Relaxed structures: TaMoS2Se2

One point defect at a time was put into TaMoS2Se2: Se-on-S antisite (next to 3 Mo); Se vacancy (next to 3 Mo); Ta vacancy. The perfect cell has 24 atoms. Its lattice was held, and the atoms relaxed.

A neutral Se-on-S antisite (next to 3 Mo) in TaMoS2Se2 (P3m1), 24-atom cell, relaxed in PBE+D3(BJ) (VASP):
{"group": "P3m1", "cell": {"a": 6.58, "c": 12.314}, "sites": [["Mo", "1b", "1/3", "2/3", 0.2526], ["Mo", "3d", 0.3369, 0.1685, 0.2523], ["S", "1b", "1/3", "2/3", 0.8828], ["S", "3d", 0.3335, 0.1668, 0.8824], ["S", "3d", 0.5001, 0.0002, 0.3742], ["Se", "1a", 0, 0, 0.118], ["Se", "1a", 0, 0, 0.3871], ["Se", "1b", "1/3", "2/3", 0.6144], ["Se", "3d", 0.0006, 0.5003, 0.1152], ["Se", "3d", 0.334, 0.167, 0.6152], ["Ta", "1a", 0, 0, 0.7567], ["Ta", "3d", 0.001, 0.5005, 0.7568]]}

A neutral Se vacancy (next to 3 Mo) in TaMoS2Se2 (P3m1), 24-atom cell, relaxed in PBE+D3(BJ) (VASP):
{"group": "P3m1", "cell": {"a": 6.58, "c": 12.314}, "sites": [["Mo", "1b", "1/3", "2/3", 0.255], ["Mo", "3d", 0.3279, 0.164, 0.2535], ["S", "1a", 0, 0, 0.3738], ["S", "1b", "1/3", "2/3", 0.8827], ["S", "3d", 0.3345, 0.1673, 0.8825], ["S", "3d", 0.5038, 0.0076, 0.3751], ["Se", "1b", "1/3", "2/3", 0.6141], ["Se", "3d", 0.0027, 0.5013, 0.1173], ["Se", "3d", 0.3328, 0.1664, 0.615], ["Ta", "1a", 0, 0, 0.7577], ["Ta", "3d", 0.0007, 0.5004, 0.7563]]}
